Relaxed structures: LaNbO4

Films of LaNbO4 with (001) faces were cut to different thicknesses. Each has the bulk's composition, and bare surfaces. The in-plane lattice was held at the bulk's, and all atoms relaxed.

LaNbO4 (I41/a), relaxed in PBE (VASP):
{"group": "I4_1/a", "origin": 2, "cell": {"a": 5.429, "c": 11.725}, "sites": [["La", "4a", 0, 0.25, 0.125], ["Nb", "4b", 0, 0.25, 0.625], ["O", "16f", 0.1584, 0.0043, 0.7101]]}

The (001) surface of LaNbO4 (I41/a), 5.9 Å film, relaxed in PBE (VASP):
12
Lattice="5.4285 0.0001 0 -0.0005 5.4292 0 0 0 17.9274" pbc="T T F"
O 1.13 0.999 6.626
O 4.298 4.43 6.626
La 2.714 2.715 7.516
Nb 0 0 7.662
O 4.31 1.343 8.51
O 1.118 4.086 8.51
O 1.596 1.343 9.418
O 3.832 4.086 9.418
Nb 2.714 0 10.265
La 0 2.715 10.411
O 3.844 0.999 11.301
O 1.584 4.43 11.301

The (001) surface of LaNbO4 (I41/a), 8.8 Å film, relaxed in PBE (VASP):
18
Lattice="5.4285 0.0001 0 -0.0005 5.4292 0 0 0 20.8589" pbc="T T F"
O 1.184 0.964 6.614
O 4.244 4.465 6.614
La 2.714 2.715 7.531
Nb 0 0 7.626
O 4.418 1.398 8.496
O 1.01 4.031 8.496
O 1.762 1.28 9.434
O 3.666 4.149 9.434
Nb 2.714 0 10.429
La 0 2.715 10.429
O 3.994 0.952 11.424
O 1.434 4.477 11.424
O 1.316 1.704 12.362
O 4.112 3.725 12.362
Nb 2.714 2.715 13.233
La 0 0 13.328
O 3.677 1.53 14.245
O 1.751 3.9 14.245

The (001) surface of LaNbO4 (I41/a), 11.7 Å film, relaxed in PBE (VASP):
24
Lattice="5.4285 0.0001 0 -0.0005 5.4292 0 0 0 23.7898" pbc="T T F"
O 1.177 0.971 6.608
O 4.251 4.458 6.608
La 2.714 2.715 7.531
Nb 0 0 7.62
O 4.409 1.377 8.508
O 1.019 4.052 8.508
O 1.767 1.326 9.422
O 3.661 4.103 9.422
Nb 2.714 0 10.378
La 0 2.715 10.43
O 4.028 0.848 11.4
O 1.4 4.581 11.4
O 1.4 1.866 12.39
O 4.028 3.563 12.39
La 0 0 13.36
Nb 2.714 2.715 13.412
O 3.661 1.389 14.367
O 1.767 4.041 14.367
O 1.019 1.337 15.281
O 4.409 4.092 15.281
Nb 0 2.715 16.169
La 2.714 0 16.259
O 4.251 1.743 17.182
O 1.177 3.686 17.182
